Relaxed structures: AlB2N3

Hydrostatic pressure was applied to AlB2N3. The atoms and the lattice relaxed at each pressure.

AlB2N3 (Amm2), unstable to distortion according to a learned potential, relaxed in LDA (SIESTA):
{"group": "Amm2", "cell": {"a": 5.992, "b": 2.662, "c": 14.307}, "sites": [["Al", "2a", 0, 0, 0.3334], ["Al", "2b", 0.5, 0, 0.1142], ["B", "2a", 0, 0, 0.0064], ["B", "2a", 0, 0, 0.6591], ["B", "2b", 0.5, 0, 0.4401], ["B", "2b", 0.5, 0, 0.7874], ["N", "2a", 0, 0, 0.1086], ["N", "2a", 0, 0, 0.4587], ["N", "2a", 0, 0, 0.7578], ["N", "2b", 0.5, 0, 0.2397], ["N", "2b", 0.5, 0, 0.5389], ["N", "2b", 0.5, 0, 0.8891]]}

AlB2N3 (Amm2), at 1 GPa, relaxed in rev-vdW-DF2 (VASP):
{"group": "Amm2", "cell": {"a": 6.172, "b": 2.672, "c": 14.38}, "sites": [["Al", "2a", 0, 0, 0.3344], ["Al", "2b", 0.5, 0, 0.1132], ["B", "2a", 0, 0, 0.0078], ["B", "2a", 0, 0, 0.6602], ["B", "2b", 0.5, 0, 0.4392], ["B", "2b", 0.5, 0, 0.7869], ["N", "2a", 0, 0, 0.1094], ["N", "2a", 0, 0, 0.46], ["N", "2a", 0, 0, 0.7582], ["N", "2b", 0.5, 0, 0.239], ["N", "2b", 0.5, 0, 0.5373], ["N", "2b", 0.5, 0, 0.888]]}

AlB2N3 (Amm2), at 1 GPa, relaxed in LDA (SIESTA):
{"group": "Amm2", "cell": {"a": 5.892, "b": 2.659, "c": 14.296}, "sites": [["Al", "2a", 0, 0, 0.6667], ["Al", "2b", 0.5, 0, 0.8857], ["B", "2a", 0, 0, 0.341], ["B", "2a", 0, 0, 0.9937], ["B", "2b", 0.5, 0, 0.2126], ["B", "2b", 0.5, 0, 0.5598], ["N", "2a", 0, 0, 0.2423], ["N", "2a", 0, 0, 0.5414], ["N", "2a", 0, 0, 0.8915], ["N", "2b", 0.5, 0, 0.1108], ["N", "2b", 0.5, 0, 0.461], ["N", "2b", 0.5, 0, 0.7602]]}

AlB2N3 (Amm2), at 2 GPa, relaxed in rev-vdW-DF2 (VASP):
{"group": "Amm2", "cell": {"a": 6.052, "b": 2.669, "c": 14.369}, "sites": [["Al", "2a", 0, 0, 0.3341], ["Al", "2b", 0.5, 0, 0.1134], ["B", "2a", 0, 0, 0.0075], ["B", "2a", 0, 0, 0.66], ["B", "2b", 0.5, 0, 0.4395], ["B", "2b", 0.5, 0, 0.787], ["N", "2a", 0, 0, 0.1092], ["N", "2a", 0, 0, 0.4597], ["N", "2a", 0, 0, 0.7579], ["N", "2b", 0.5, 0, 0.2393], ["N", "2b", 0.5, 0, 0.5375], ["N", "2b", 0.5, 0, 0.8882]]}

AlB2N3 (Amm2), at 2 GPa, relaxed in LDA (SIESTA):
{"group": "Amm2", "cell": {"a": 5.804, "b": 2.657, "c": 14.286}, "sites": [["Al", "2a", 0, 0, 0.3332], ["Al", "2b", 0.5, 0, 0.1145], ["B", "2a", 0, 0, 0.0061], ["B", "2a", 0, 0, 0.659], ["B", "2b", 0.5, 0, 0.4404], ["B", "2b", 0.5, 0, 0.7874], ["N", "2a", 0, 0, 0.1084], ["N", "2a", 0, 0, 0.4585], ["N", "2a", 0, 0, 0.7576], ["N", "2b", 0.5, 0, 0.2399], ["N", "2b", 0.5, 0, 0.5391], ["N", "2b", 0.5, 0, 0.8892]]}

AlB2N3 (Amm2), at 3 GPa, relaxed in rev-vdW-DF2 (VASP):
{"group": "Amm2", "cell": {"a": 5.954, "b": 2.666, "c": 14.358}, "sites": [["Al", "2a", 0, 0, 0.334], ["Al", "2b", 0.5, 0, 0.1136], ["B", "2a", 0, 0, 0.0073], ["B", "2a", 0, 0, 0.6599], ["B", "2b", 0.5, 0, 0.4396], ["B", "2b", 0.5, 0, 0.7871], ["N", "2a", 0, 0, 0.1091], ["N", "2a", 0, 0, 0.4596], ["N", "2a", 0, 0, 0.7578], ["N", "2b", 0.5, 0, 0.2394], ["N", "2b", 0.5, 0, 0.5376], ["N", "2b", 0.5, 0, 0.8883]]}

AlB2N3 (Amm2), at 3 GPa, relaxed in LDA (SIESTA):
{"group": "Amm2", "cell": {"a": 5.729, "b": 2.655, "c": 14.276}, "sites": [["Al", "2a", 0, 0, 0.3332], ["Al", "2b", 0.5, 0, 0.1146], ["B", "2a", 0, 0, 0.006], ["B", "2a", 0, 0, 0.659], ["B", "2b", 0.5, 0, 0.4405], ["B", "2b", 0.5, 0, 0.7874], ["N", "2a", 0, 0, 0.1084], ["N", "2a", 0, 0, 0.4584], ["N", "2a", 0, 0, 0.7575], ["N", "2b", 0.5, 0, 0.24], ["N", "2b", 0.5, 0, 0.5392], ["N", "2b", 0.5, 0, 0.8892]]}
